Relaxed structures: Mo3CrN4

In Mo3CrN4, one Cr atom in 4 was replaced by V or Co. All runs used one cell of 32 atoms, in which the atoms and the lattice relaxed.

Mo3CrN4 (P-3m1), relaxed in r2SCAN:
{"group": "P-3m1", "cell": {"a": 2.828, "c": 11.024}, "sites": [["Cr", "1b", 0, 0, 0.5], ["Mo", "1a", 0, 0, 0], ["Mo", "2c", 0, 0, 0.2599], ["N", "2d", "1/3", "2/3", 0.1354], ["N", "2d", "1/3", "2/3", 0.3846]]}

V substituting for Cr in Mo3CrN4 (P-3m1), 1 in 4, relaxed in PBEsol (doubtful):
{"group": "P-3m1", "cell": {"a": 5.621, "c": 10.992}, "sites": [["Cr", "3f", 0, 0.5, 0.5], ["Mo", "1a", 0, 0, 0], ["Mo", "2c", 0, 0, 0.2582], ["Mo", "3e", 0, 0.5, 0], ["Mo", "6i", 0.0002, 0.5001, 0.7412], ["N", "2d", "1/3", "2/3", 0.6158], ["N", "2d", "1/3", "2/3", 0.8659], ["N", "6i", 0.1668, 0.3336, 0.1338], ["N", "6i", 0.1669, 0.3339, 0.3835], ["V", "1b", 0, 0, 0.5]]}

V substituting for Cr in Mo3CrN4 (P-3m1), 1 in 4, relaxed in r2SCAN (doubtful):
{"group": "P-3m1", "cell": {"a": 5.656, "c": 11.055}, "sites": [["Cr", "3f", 0, 0.5, 0.5], ["Mo", "1a", 0, 0, 0], ["Mo", "2c", 0, 0, 0.2585], ["Mo", "3e", 0, 0.5, 0], ["Mo", "6i", 0.0003, 0.5001, 0.7407], ["N", "2d", "1/3", "2/3", 0.6155], ["N", "2d", "1/3", "2/3", 0.8646], ["N", "6i", 0.1667, 0.3334, 0.3836], ["N", "6i", 0.1669, 0.3337, 0.1349], ["V", "1b", 0, 0, 0.5]]}

Co substituting for Cr in Mo3CrN4 (P-3m1), 1 in 4, spin-polarized, relaxed in PBEsol:
{"group": "P-3m1", "cell": {"a": 5.638, "c": 10.94}, "sites": [["Co", "1b", 0, 0, 0.5], ["Cr", "3f", 0, 0.5, 0.5], ["Mo", "1a", 0, 0, 0], ["Mo", "2c", 0, 0, 0.2607], ["Mo", "3e", 0, 0.5, 0], ["Mo", "6i", 0.0018, 0.5009, 0.259], ["N", "2d", "1/3", "2/3", 0.6147], ["N", "2d", "1/3", "2/3", 0.8661], ["N", "6i", 0.1664, 0.3327, 0.134], ["N", "6i", 0.1689, 0.3377, 0.3823]]}

Co substituting for Cr in Mo3CrN4 (P-3m1), 1 in 4, spin-polarized, relaxed in r2SCAN (doubtful):
{"group": "P-3m1", "cell": {"a": 5.71, "c": 11.037}, "sites": [["Co", "1b", 0, 0, 0.5], ["Cr", "3f", 0, 0.5, 0.5], ["Mo", "1a", 0, 0, 0], ["Mo", "2c", 0, 0, 0.2602], ["Mo", "3e", 0, 0.5, 0], ["Mo", "6i", 0.0001, 0.5001, 0.2568], ["N", "2d", "1/3", "2/3", 0.6183], ["N", "2d", "1/3", "2/3", 0.8663], ["N", "6i", 0.1661, 0.3323, 0.1341], ["N", "6i", 0.1701, 0.3402, 0.3798]]}
